Relaxed structures: Mg3ZnS4

In Mg3ZnS4, a fraction x of the S atoms was replaced by Se. Every composition used one cell of 8 atoms with 4 of these sites, and the atoms and the lattice relaxed.

Mg3ZnSeS3 (Pm-3m), unstable to distortion according to a learned potential, relaxed in PBEsol (VASP):
{"group": "Pm-3m", "cell": {"a": 5.212}, "sites": [["Mg", "3c", 0, 0.5, 0.5], ["S", "3d", 0, 0, 0.5], ["Se", "1b", 0.5, 0.5, 0.5], ["Zn", "1a", 0, 0, 0]]}

Mg3ZnSe2S2 (P4/mmm), unstable to distortion according to a learned potential, relaxed in PBEsol (VASP):
{"group": "P4/mmm", "cell": {"a": 5.266, "c": 5.305}, "sites": [["Mg", "1c", 0.5, 0.5, 0], ["Mg", "2e", 0, 0.5, 0.5], ["S", "1b", 0, 0, 0.5], ["S", "1d", 0.5, 0.5, 0.5], ["Se", "2f", 0, 0.5, 0], ["Zn", "1a", 0, 0, 0]]}

Mg3ZnSe3S (P4/mmm), unstable to distortion according to a learned potential, relaxed in PBEsol (VASP):
{"group": "P4/mmm", "cell": {"a": 5.33, "c": 5.375}, "sites": [["Mg", "1c", 0.5, 0.5, 0], ["Mg", "2e", 0, 0.5, 0.5], ["S", "1b", 0, 0, 0.5], ["Se", "1d", 0.5, 0.5, 0.5], ["Se", "2f", 0, 0.5, 0], ["Zn", "1a", 0, 0, 0]]}
